Relaxed structures: Rh4Co

In Rh4Co, a fraction x of the Co atoms was replaced by Fe. Every composition used one cell of 10 atoms with 2 of these sites, and the atoms and the lattice relaxed.

Rh4Co (I4/mmm), spin-polarized, relaxed in PBEsol (VASP):
{"group": "I4/mmm", "cell": {"a": 2.653, "c": 18.366}, "sites": [["Co", "2a", 0, 0, 0], ["Rh", "4e", 0, 0, 0.1985], ["Rh", "4e", 0, 0, 0.4057]]}

Rh4Fe (I4/mmm), spin-polarized, relaxed in PBEsol (VASP):
{"group": "I4/mmm", "cell": {"a": 2.661, "c": 18.462}, "sites": [["Fe", "2a", 0, 0, 0], ["Rh", "4e", 0, 0, 0.1991], ["Rh", "4e", 0, 0, 0.4048]]}
